Computed properties of InB2N3 (C2/m)

This crystal was built from AlB2N3 (C2/m; itself made from BN by substitution) by replacing Al by In.

Method
We optimised the atoms and lattice with plane-wave rev-vdW-DF2 in VASP, keeping the symmetry.

Computing times, on virtual CPUs of a shared server
Method | k-points | One run
rev-vdW-DF2 (VASP) | 11×11×11 | 3.9 min on 12 CPUs
One run is the wall time to compute the 12-atom cell from scratch, at fixed geometry with those k-points, plus any analysis of its bands, orbitals and charges, which differs between methods.

A machine-learned potential finds that this structure, once disturbed, distorts and gains at least 163 meV per atom. The density of states is a broadened average over interpolated bands, and can be 20% or more from the value at the Fermi level itself.

Structure
The crystal is monoclinic (C2/m). Its primitive cell in POSCAR format:
InB2N3
1.0
0 -2.6705 0
-7.7763 1.3352 -0.1766
-2.7778 1.3352 -6.0401
B N In
4 6 2
Direct
0.6956 0.1901 0.2012
0.9159 0.1116 0.7201
0.0841 0.8884 0.2799
0.3044 0.8099 0.7988
0.3813 0.0096 0.753
0.6187 0.9904 0.247
0.7689 0.713 0.8247
0.0255 0.6839 0.3671
0.9745 0.3161 0.6329
0.2311 0.287 0.1753
0.3955 0.5038 0.2872
0.6045 0.4962 0.7128

Properties
Property | rev-vdW-DF2
Formation energy (eV/atom) | −0.452
Volume per atom (Å³) | 10.34
Density of states within 0.4 eV of E_F (states/eV per atom) | 0.08

It has no band gap in rev-vdW-DF2, and the states at the Fermi level are mainly N p.